Relaxed structures: Y3Sc4N7

In Y3Sc4N7, one N atom in 14 (site 3 of 7) was replaced by C or Si. All runs used one cell of 28 atoms, in which the atoms and the lattice relaxed.

Y3Sc4N7 (Imm2), relaxed in r2SCAN:
{"group": "Imm2", "cell": {"a": 3.298, "b": 4.698, "c": 23.174}, "sites": [["N", "2b", 0, 0.5, 0.1437], ["N", "2b", 0, 0.5, 0.2909], ["N", "2b", 0, 0.5, 0.424], ["N", "2b", 0, 0.5, 0.5759], ["N", "2b", 0, 0.5, 0.7165], ["N", "2b", 0, 0.5, 0.8558], ["N", "2b", 0, 0.5, 0.9932], ["Sc", "2a", 0, 0, 0.1449], ["Sc", "2a", 0, 0, 0.2885], ["Sc", "2a", 0, 0, 0.4244], ["Sc", "2a", 0, 0, 0.8566], ["Y", "2a", 0, 0, 0.5719], ["Y", "2a", 0, 0, 0.7171], ["Y", "2a", 0, 0, 0.9966]]}

Y3Sc4N7 (Imm2), relaxed in PBEsol:
{"group": "Imm2", "cell": {"a": 3.274, "b": 4.662, "c": 22.999}, "sites": [["N", "2b", 0, 0.5, 0.1437], ["N", "2b", 0, 0.5, 0.2909], ["N", "2b", 0, 0.5, 0.4239], ["N", "2b", 0, 0.5, 0.5759], ["N", "2b", 0, 0.5, 0.7165], ["N", "2b", 0, 0.5, 0.8558], ["N", "2b", 0, 0.5, 0.9933], ["Sc", "2a", 0, 0, 0.1449], ["Sc", "2a", 0, 0, 0.2884], ["Sc", "2a", 0, 0, 0.4244], ["Sc", "2a", 0, 0, 0.8566], ["Y", "2a", 0, 0, 0.5718], ["Y", "2a", 0, 0, 0.7171], ["Y", "2a", 0, 0, 0.9967]]}

Y3Sc4N7 (Imm2), relaxed in r2SCAN+rVV10:
{"group": "Imm2", "cell": {"a": 3.291, "b": 4.688, "c": 23.125}, "sites": [["N", "2b", 0, 0.5, 0.1437], ["N", "2b", 0, 0.5, 0.2909], ["N", "2b", 0, 0.5, 0.424], ["N", "2b", 0, 0.5, 0.5759], ["N", "2b", 0, 0.5, 0.7165], ["N", "2b", 0, 0.5, 0.8558], ["N", "2b", 0, 0.5, 0.9932], ["Sc", "2a", 0, 0, 0.1449], ["Sc", "2a", 0, 0, 0.2885], ["Sc", "2a", 0, 0, 0.4244], ["Sc", "2a", 0, 0, 0.8566], ["Y", "2a", 0, 0, 0.5718], ["Y", "2a", 0, 0, 0.7171], ["Y", "2a", 0, 0, 0.9967]]}

C substituting for N (site 3 of 7) in Y3Sc4N7 (Imm2), 1 in 14, relaxed in r2SCAN:
28
Lattice="3.3109 4.7168 0 3.3106 -4.7166 0 -1.6555 -2.3584 -11.5963" pbc="T T T"
Y 0 -0.002 -9.925
Y 3.311 0.002 -9.925
N 0 -2.358 -9.827
N 3.311 -2.358 -9.828
N 1.655 -4.717 -8.268
N 1.655 0 -8.266
Sc 1.66 -2.358 -8.245
Sc 4.962 -2.359 -8.245
Y 3.31 -4.707 -6.558
N 0 -2.358 -6.575
N 3.311 -2.358 -6.606
Y 3.311 -0.009 -6.558
Sc 1.637 -2.358 -4.925
N 1.655 0 -4.869
N 4.966 0 -4.869
Sc 1.674 2.358 -4.925
C 3.311 -2.358 -3.342
Sc 0 -0.009 -3.326
Sc 3.311 0.01 -3.326
N 3.311 2.358 -3.342
Sc 1.64 -2.358 -1.74
N 1.655 0 -1.745
N 4.966 0 -1.746
Sc 1.67 2.358 -1.74
Y 3.31 -4.708 -0.082
N 3.311 -2.358 -0.126
Y 3.311 -0.008 -0.082
N 3.311 2.358 -0.145

C substituting for N (site 3 of 7) in Y3Sc4N7 (Imm2), 1 in 14, relaxed in PBEsol:
28
Lattice="3.2854 4.6799 0 3.2851 -4.6797 0 -1.6427 -2.34 -11.5073" pbc="T T T"
Y 0 -0.002 -9.852
Y 3.286 0.002 -9.852
N 0 -2.34 -9.754
N 3.285 -2.34 -9.754
N 1.642 -4.68 -8.204
Sc 1.647 -2.339 -8.18
Sc 4.923 -2.341 -8.18
N 1.643 0 -8.202
N 3.285 -2.34 -6.554
Y 3.285 -4.671 -6.507
N 0 -2.34 -6.523
Y 3.285 -0.009 -6.507
Sc 1.625 -2.34 -4.89
Sc 1.66 2.34 -4.89
N 1.643 0 -4.831
N 4.928 0 -4.83
C 3.285 -2.34 -3.316
Sc 0 -0.013 -3.299
Sc 3.286 0.013 -3.299
N 3.285 2.34 -3.316
Sc 1.628 -2.34 -1.724
N 1.643 0 -1.734
N 4.928 0 -1.735
Sc 1.657 2.34 -1.724
Y 3.285 -4.672 -0.079
N 3.285 -2.34 -0.125
Y 3.286 -0.008 -0.079
N 3.285 2.34 -0.145

C substituting for N (site 3 of 7) in Y3Sc4N7 (Imm2), 1 in 14, relaxed in r2SCAN+rVV10:
28
Lattice="3.3038 4.7063 0 3.3034 -4.7061 0 -1.6519 -2.3532 -11.5716" pbc="T T T"
Y 0 -0.002 -9.905
Y 3.304 0.002 -9.905
N 0 -2.353 -9.806
N 3.304 -2.353 -9.807
N 1.652 -4.706 -8.25
Sc 1.656 -2.352 -8.227
Sc 4.951 -2.354 -8.227
N 1.652 0 -8.249
N 0 -2.353 -6.562
N 3.304 -2.353 -6.592
Y 3.303 -4.697 -6.544
Y 3.304 -0.009 -6.544
Sc 1.634 -2.353 -4.915
N 1.652 0 -4.858
N 4.955 0 -4.858
Sc 1.67 2.353 -4.915
C 3.304 -2.353 -3.335
Sc 0 -0.011 -3.319
Sc 3.304 0.011 -3.319
N 3.304 2.353 -3.335
Sc 1.637 -2.353 -1.736
N 1.652 0 -1.742
N 4.955 0 -1.742
Sc 1.667 2.353 -1.736
Y 3.303 -4.698 -0.08
N 3.304 -2.353 -0.126
Y 3.304 -0.008 -0.08
N 3.304 2.353 -0.145

Si substituting for N (site 3 of 7) in Y3Sc4N7 (Imm2), 1 in 14, spin-polarized, relaxed in r2SCAN:
28
Lattice="3.3486 4.7679 0 3.3488 -4.7681 0 -1.6743 -2.3839 -11.7696" pbc="T T T"
N 0 -2.384 -9.97
N 3.349 -2.384 -9.976
Y -0.003 -0.008 -10.035
Y 3.352 0.008 -10.035
N 1.674 -4.768 -8.394
Sc 1.695 -2.383 -8.409
Sc 5.003 -2.386 -8.409
N 1.674 0 -8.394
N 3.349 -2.384 -6.8
Y 3.348 -4.724 -6.678
N 0 -2.384 -6.695
Y 3.349 -0.044 -6.678
Sc 1.571 -2.383 -5.172
Sc 1.778 2.383 -5.172
N 1.674 0 -4.986
N 5.023 0 -4.986
Si 3.349 -2.384 -3.399
Sc 0 -0.189 -3.377
Sc 3.349 0.189 -3.377
N 3.349 2.384 -3.393
N 1.674 0 -1.719
N 5.023 0 -1.72
Sc 1.588 -2.383 -1.596
Sc 1.761 2.383 -1.596
Y 3.348 -4.73 -0.058
Y 3.35 -0.039 -0.058
N 3.349 2.384 -0.105
N 3.349 -2.384 -0.047

Si substituting for N (site 3 of 7) in Y3Sc4N7 (Imm2), 1 in 14, spin-polarized, relaxed in PBEsol:
28
Lattice="3.3211 4.7275 0 3.3214 -4.7277 0 -1.6605 -2.3638 -11.6629" pbc="T T T"
N 0 -2.364 -9.888
N 3.321 -2.364 -9.893
Y -0.003 -0.006 -9.947
Y 3.324 0.006 -9.947
N 1.661 -4.728 -8.314
Sc 1.678 -2.363 -8.329
Sc 4.965 -2.365 -8.329
N 1.661 0 -8.314
N 3.321 -2.364 -6.729
Y 3.321 -4.685 -6.616
N 0 -2.364 -6.641
Y 3.321 -0.043 -6.616
Sc 1.552 -2.364 -5.131
Sc 1.769 2.364 -5.131
N 1.661 0 -4.931
N 4.982 0 -4.931
Si 3.321 -2.364 -3.37
N 3.321 2.364 -3.363
Sc 0 -0.195 -3.342
Sc 3.321 0.194 -3.342
N 1.661 0 -1.716
N 4.982 0 -1.716
Sc 1.57 -2.363 -1.578
Sc 1.752 2.363 -1.578
Y 3.321 -4.692 -0.05
N 3.321 -2.364 -0.06
Y 3.322 -0.036 -0.05
N 3.321 2.364 -0.104

Si substituting for N (site 3 of 7) in Y3Sc4N7 (Imm2), 1 in 14, spin-polarized, relaxed in r2SCAN+rVV10:
28
Lattice="3.3404 4.7567 0 3.3407 -4.7568 0 -1.6702 -2.3783 -11.7417" pbc="T T T"
N 3.341 -2.378 -9.955
Y -0.003 -0.007 -10.013
Y 3.343 0.006 -10.013
N 0 -2.378 -9.948
N 1.67 -4.757 -8.373
Sc 1.689 -2.377 -8.387
Sc 4.993 -2.38 -8.387
N 1.67 0 -8.373
N 3.341 -2.378 -6.783
Y 3.34 -4.714 -6.662
N 0 -2.378 -6.684
Y 3.341 -0.043 -6.662
Sc 1.567 -2.378 -5.16
Sc 1.774 2.378 -5.16
N 1.67 0 -4.973
N 5.011 0 -4.972
Si 3.341 -2.378 -3.392
Sc 0 -0.189 -3.367
Sc 3.341 0.189 -3.367
N 3.341 2.378 -3.386
N 1.67 0 -1.718
N 5.011 0 -1.718
Sc 1.584 -2.377 -1.592
Sc 1.756 2.377 -1.592
Y 3.34 -4.72 -0.055
Y 3.342 -0.037 -0.055
N 3.341 2.378 -0.103
N 3.341 -2.378 -0.05
